Relaxed structures: Ga2Al3Sb5

Films of Ga2Al3Sb5 with (100) faces were cut to different thicknesses. Each has the bulk's composition, and bare surfaces. Indices refer to the conventional cell of the ordered crystal (Imm2). On the cubic axes of the simpler crystal in which Al and Ga aren't told apart, (100) is of the type {110}. The in-plane lattice was held at the bulk's, and all atoms relaxed.

The (100) surface of Ga2Al3Sb5 (Imm2), 4.4 Å film, relaxed in r2SCAN (VASP):
20
Lattice="6.1583 0 0 0 21.7974 0 0 0 15.1762" pbc="T T F"
Sb 4.376 0 6.219
Sb 4.38 4.372 6.224
Sb 4.371 8.71 6.22
Sb 4.371 13.087 6.22
Sb 4.38 17.425 6.224
Al 3.327 2.185 7.311
Ga 3.31 6.54 7.299
Al 3.336 10.899 7.32
Ga 3.31 15.257 7.299
Al 3.327 19.613 7.311
Al 0.257 0 7.856
Ga 0.231 4.358 7.877
Al 0.248 8.714 7.866
Al 0.248 13.083 7.866
Ga 0.231 17.439 7.877
Sb 1.292 2.189 8.956
Sb 1.301 6.527 8.953
Sb 1.297 10.899 8.957
Sb 1.301 15.271 8.953
Sb 1.292 19.609 8.956

The (100) surface of Ga2Al3Sb5 (Imm2), 4.4 Å film, relaxed in PBEsol (VASP):
20
Lattice="6.1382 0 0 0 21.7353 0 0 0 15.1762" pbc="T T F"
Sb 4.347 0 6.205
Sb 4.365 4.357 6.22
Sb 4.343 8.685 6.203
Sb 4.343 13.05 6.203
Sb 4.365 17.378 6.22
Al 3.326 2.178 7.34
Ga 3.308 6.52 7.306
Al 3.333 10.868 7.343
Ga 3.308 15.215 7.306
Al 3.326 19.558 7.34
Al 0.263 0 7.834
Al 0.257 8.69 7.837
Al 0.257 13.045 7.837
Ga 0.239 4.348 7.87
Ga 0.239 17.387 7.87
Sb 1.274 2.183 8.973
Sb 1.296 6.511 8.956
Sb 1.278 10.868 8.971
Sb 1.296 15.225 8.956
Sb 1.274 19.553 8.973

The (100) surface of Ga2Al3Sb5 (Imm2), 6.5 Å film, relaxed in r2SCAN (VASP):
30
Lattice="6.1583 0 0 0 21.7974 0 0 0 17.3524" pbc="T T F"
Sb 4.652 0 6.239
Sb 4.667 4.371 6.243
Sb 4.636 8.708 6.241
Sb 4.636 13.089 6.241
Sb 4.667 17.426 6.243
Al 3.329 2.187 6.945
Ga 3.31 6.531 6.932
Ga 3.31 15.266 6.932
Al 3.329 19.611 6.945
Al 3.323 10.899 6.96
Al 5.848 0 8.676
Sb 1.299 2.181 8.676
Ga 5.865 4.36 8.676
Sb 1.301 6.533 8.676
Al 5.845 8.71 8.676
Sb 1.28 10.899 8.676
Al 5.845 13.088 8.676
Sb 1.301 15.265 8.676
Ga 5.865 17.437 8.676
Sb 1.299 19.617 8.676
Al 3.329 2.187 10.408
Ga 3.31 6.531 10.421
Al 3.323 10.899 10.393
Ga 3.31 15.266 10.421
Al 3.329 19.611 10.408
Sb 4.652 0 11.113
Sb 4.667 4.371 11.11
Sb 4.636 8.708 11.112
Sb 4.636 13.089 11.112
Sb 4.667 17.426 11.11

The (100) surface of Ga2Al3Sb5 (Imm2), 6.5 Å film, relaxed in PBEsol (VASP):
30
Lattice="6.1382 0 0 0 21.7353 0 0 0 17.3524" pbc="T T F"
Sb 4.65 0 6.238
Sb 4.659 4.366 6.239
Sb 4.631 8.676 6.237
Sb 4.631 13.06 6.237
Sb 4.659 17.369 6.239
Al 3.337 2.184 6.985
Ga 3.303 6.512 6.963
Al 3.339 10.868 6.999
Ga 3.303 15.223 6.963
Al 3.337 19.551 6.985
Al 5.8 0 8.676
Sb 1.275 2.174 8.676
Ga 5.813 4.344 8.676
Sb 1.278 6.512 8.676
Al 5.799 8.689 8.676
Sb 1.264 10.868 8.676
Al 5.799 13.046 8.676
Sb 1.278 15.223 8.676
Ga 5.813 17.392 8.676
Sb 1.275 19.561 8.676
Al 3.337 2.184 10.368
Ga 3.303 6.512 10.389
Al 3.339 10.868 10.354
Ga 3.303 15.223 10.389
Al 3.337 19.551 10.368
Sb 4.65 0 11.115
Sb 4.659 4.366 11.114
Sb 4.631 8.676 11.115
Sb 4.631 13.06 11.115
Sb 4.659 17.369 11.114

The (100) surface of Ga2Al3Sb5 (Imm2), 8.7 Å film, relaxed in r2SCAN (VASP):
40
Lattice="6.1583 0 0 0 21.7974 0 0 0 19.5286" pbc="T T F"
Sb 4.648 0 6.196
Sb 4.671 4.374 6.223
Sb 4.639 8.703 6.202
Sb 4.639 13.095 6.202
Sb 4.671 17.423 6.223
Al 3.4 2.186 7.038
Ga 3.377 6.533 7.032
Al 3.404 10.899 7.045
Ga 3.377 15.264 7.032
Al 3.4 19.611 7.038
Al 5.96 0 8.537
Al 5.967 8.712 8.537
Al 5.967 13.086 8.537
Ga 5.992 4.361 8.557
Ga 5.992 17.437 8.557
Sb 1.374 2.178 8.739
Sb 1.379 6.536 8.745
Sb 1.369 10.899 8.734
Sb 1.379 15.262 8.745
Sb 1.374 19.619 8.739
Sb 4.448 0 10.794
Sb 4.458 4.363 10.784
Sb 4.453 8.721 10.79
Sb 4.453 13.077 10.79
Sb 4.458 17.434 10.784
Al 2.888 2.187 10.992
Ga 2.912 6.538 10.971
Al 2.881 10.899 10.992
Ga 2.912 15.26 10.971
Al 2.888 19.61 10.992
Al 0.325 0 12.483
Ga 0.297 4.366 12.497
Al 0.321 8.712 12.491
Al 0.321 13.085 12.491
Ga 0.297 17.432 12.497
Sb 1.56 2.196 13.327
Sb 1.592 6.525 13.305
Sb 1.569 10.899 13.332
Sb 1.592 15.273 13.305
Sb 1.56 19.602 13.327

The (100) surface of Ga2Al3Sb5 (Imm2), 8.7 Å film, relaxed in PBEsol (VASP):
40
Lattice="6.1382 0 0 0 21.7353 0 0 0 19.5286" pbc="T T F"
Sb 4.634 0 6.187
Sb 4.664 4.361 6.23
Sb 4.624 8.677 6.191
Sb 4.624 13.058 6.191
Sb 4.664 17.375 6.23
Al 3.41 2.178 7.093
Ga 3.383 6.514 7.061
Al 3.415 10.868 7.097
Ga 3.383 15.221 7.061
Al 3.41 19.557 7.093
Al 5.922 0 8.531
Al 5.933 8.683 8.528
Al 5.933 13.052 8.528
Ga 5.966 4.353 8.561
Ga 5.966 17.382 8.561
Sb 1.347 10.868 8.75
Sb 1.353 2.172 8.759
Sb 1.372 6.518 8.753
Sb 1.372 15.217 8.753
Sb 1.353 19.564 8.759
Sb 4.417 0 10.779
Sb 4.441 4.35 10.775
Sb 4.422 8.696 10.769
Sb 4.422 13.039 10.769
Sb 4.441 17.385 10.775
Al 2.864 2.184 11.001
Ga 2.897 6.514 10.967
Al 2.853 10.868 10.997
Ga 2.897 15.221 10.967
Al 2.864 19.551 11.001
Al 0.346 0 12.431
Al 0.341 8.69 12.436
Al 0.341 13.046 12.436
Ga 0.314 4.354 12.468
Ga 0.314 17.382 12.468
Sb 1.554 2.19 13.337
Sb 1.594 6.507 13.299
Sb 1.565 10.868 13.341
Sb 1.594 15.228 13.299
Sb 1.554 19.545 13.337
